Relaxed structures: Pd2Ge

In Pd2Ge, one Ge atom in 9 (site 2 of 2) was replaced by Al, As or Sb. All runs used one cell of 27 atoms, in which the atoms and the lattice relaxed.

Pd2Ge (P31m), relaxed in r2SCAN:
{"group": "P31m", "cell": {"a": 6.692, "c": 3.488}, "sites": [["Ge", "1a", 0, 0, 0.9999], ["Ge", "2b", "1/3", "2/3", 0.5008], ["Pd", "3c", 0, 0.2681, 0.4997], ["Pd", "3c", 0, 0.6077, 0.9997]]}

Pd2Ge (P31m), relaxed in PBEsol:
{"group": "P31m", "cell": {"a": 6.7, "c": 3.405}, "sites": [["Ge", "1a", 0, 0, 0], ["Ge", "2b", "1/3", "2/3", 0.4994], ["Pd", "3c", 0, 0.3906, 0.0002], ["Pd", "3c", 0, 0.7298, 0.5001]]}

Pd2Ge (P31m), relaxed in r2SCAN+D3(BJ):
{"group": "P31m", "cell": {"a": 6.681, "c": 3.437}, "sites": [["Ge", "1a", 0, 0, 0.9999], ["Ge", "2b", "1/3", "2/3", 0.5008], ["Pd", "3c", 0, 0.2688, 0.4998], ["Pd", "3c", 0, 0.608, 0.9997]]}

Al substituting for Ge (site 2 of 2) in Pd2Ge (P31m), 1 in 9, relaxed in r2SCAN:
{"group": "R3", "cell": {"a": 11.589, "c": 10.446}, "sites": [["Al", "3a", 0, 0, 0.1729], ["Ge", "3a", 0, 0, 0.4891], ["Ge", "3a", 0, 0, 0.8377], ["Ge", "9b", 0.0007, 0.6683, 0.1649], ["Ge", "9b", 0.002, 0.3306, 0.6669], ["Pd", "9b", 0.0696, 0.8722, 0.6656], ["Pd", "9b", 0.0708, 0.8752, 0.006], ["Pd", "9b", 0.0731, 0.8667, 0.3295], ["Pd", "9b", 0.1764, 0.4182, 0.8367], ["Pd", "9b", 0.1783, 0.4236, 0.1621], ["Pd", "9b", 0.1807, 0.4225, 0.5017]]}

Al substituting for Ge (site 2 of 2) in Pd2Ge (P31m), 1 in 9, relaxed in PBEsol:
{"group": "R3", "cell": {"a": 11.594, "c": 10.218}, "sites": [["Al", "3a", 0, 0, 0.1701], ["Ge", "3a", 0, 0, 0.4912], ["Ge", "3a", 0, 0, 0.8392], ["Ge", "9b", 0.0002, 0.6676, 0.166], ["Ge", "9b", 0.0005, 0.3306, 0.6667], ["Pd", "9b", 0.0709, 0.8729, 0.6662], ["Pd", "9b", 0.0725, 0.8724, 0.0042], ["Pd", "9b", 0.0737, 0.8675, 0.3302], ["Pd", "9b", 0.1779, 0.4201, 0.8349], ["Pd", "9b", 0.18, 0.4243, 0.163], ["Pd", "9b", 0.1813, 0.4231, 0.5021]]}

As substituting for Ge (site 2 of 2) in Pd2Ge (P31m), 1 in 9, relaxed in r2SCAN:
{"group": "R3", "cell": {"a": 11.553, "c": 10.571}, "sites": [["As", "3a", 0, 0, 0.5001], ["Ge", "3a", 0, 0, 0.1634], ["Ge", "3a", 0, 0, 0.8371], ["Ge", "9b", 0.0003, 0.6669, 0.8334], ["Ge", "9b", 0.0007, 0.3337, 0.3334], ["Pd", "9b", 0.0714, 0.8658, 0.6689], ["Pd", "9b", 0.0716, 0.865, 0.3307], ["Pd", "9b", 0.0718, 0.8666, 0.0002], ["Pd", "9b", 0.1772, 0.4234, 0.833], ["Pd", "9b", 0.178, 0.4233, 0.5009], ["Pd", "9b", 0.1783, 0.4249, 0.166]]}

As substituting for Ge (site 2 of 2) in Pd2Ge (P31m), 1 in 9, relaxed in PBEsol:
{"group": "R3", "cell": {"a": 11.532, "c": 10.382}, "sites": [["As", "3a", 0, 0, 0.1667], ["Ge", "3a", 0, 0, 0.5034], ["Ge", "3a", 0, 0, 0.8305], ["Ge", "9b", 0.0001, 0.6665, 0.1668], ["Ge", "9b", 0.0006, 0.3337, 0], ["Pd", "9b", 0.0719, 0.8673, 0.3352], ["Pd", "9b", 0.0723, 0.8664, 0.9974], ["Pd", "9b", 0.0724, 0.8672, 0.6671], ["Pd", "9b", 0.1781, 0.4234, 0.4997], ["Pd", "9b", 0.1787, 0.4234, 0.1676], ["Pd", "9b", 0.1793, 0.4254, 0.8326]]}

Sb substituting for Ge (site 2 of 2) in Pd2Ge (P31m), 1 in 9, relaxed in r2SCAN:
{"group": "R3", "cell": {"a": 11.647, "c": 10.557}, "sites": [["Ge", "3a", 0, 0, 0.1685], ["Ge", "3a", 0, 0, 0.8356], ["Ge", "9b", 0.0007, 0.6654, 0.5006], ["Ge", "9b", 0.0057, 0.3375, 0.6661], ["Pd", "9b", 0.0693, 0.8701, 0.9989], ["Pd", "9b", 0.0723, 0.8645, 0.3342], ["Pd", "9b", 0.0738, 0.8592, 0.6661], ["Pd", "9b", 0.1722, 0.4135, 0.1664], ["Pd", "9b", 0.1785, 0.4262, 0.4952], ["Pd", "9b", 0.179, 0.4245, 0.8368], ["Sb", "3a", 0, 0, 0.5028]]}

Sb substituting for Ge (site 2 of 2) in Pd2Ge (P31m), 1 in 9, relaxed in PBEsol:
{"group": "R3", "cell": {"a": 11.629, "c": 10.359}, "sites": [["Ge", "3a", 0, 0, 0.1692], ["Ge", "3a", 0, 0, 0.8337], ["Ge", "9b", 0.0005, 0.6653, 0.5006], ["Ge", "9b", 0.0062, 0.3377, 0.6662], ["Pd", "9b", 0.0696, 0.871, 0.9992], ["Pd", "9b", 0.0732, 0.8654, 0.3343], ["Pd", "9b", 0.0746, 0.8602, 0.6659], ["Pd", "9b", 0.1733, 0.4141, 0.1665], ["Pd", "9b", 0.1796, 0.4265, 0.4947], ["Pd", "9b", 0.1798, 0.4246, 0.8374], ["Sb", "3a", 0, 0, 0.5028]]}

Sb substituting for Ge (site 2 of 2) in Pd2Ge (P31m), 1 in 9, relaxed in r2SCAN+D3(BJ):
{"group": "R3", "cell": {"a": 11.601, "c": 10.451}, "sites": [["Ge", "3a", 0, 0, 0.1688], ["Ge", "3a", 0, 0, 0.8345], ["Ge", "9b", 0.0006, 0.6653, 0.5005], ["Ge", "9b", 0.0059, 0.3376, 0.6662], ["Pd", "9b", 0.069, 0.8703, 0.999], ["Pd", "9b", 0.0723, 0.8647, 0.3343], ["Pd", "9b", 0.0737, 0.8596, 0.6661], ["Pd", "9b", 0.1725, 0.4136, 0.1665], ["Pd", "9b", 0.1787, 0.4261, 0.4951], ["Pd", "9b", 0.1792, 0.4245, 0.837], ["Sb", "3a", 0, 0, 0.5028]]}
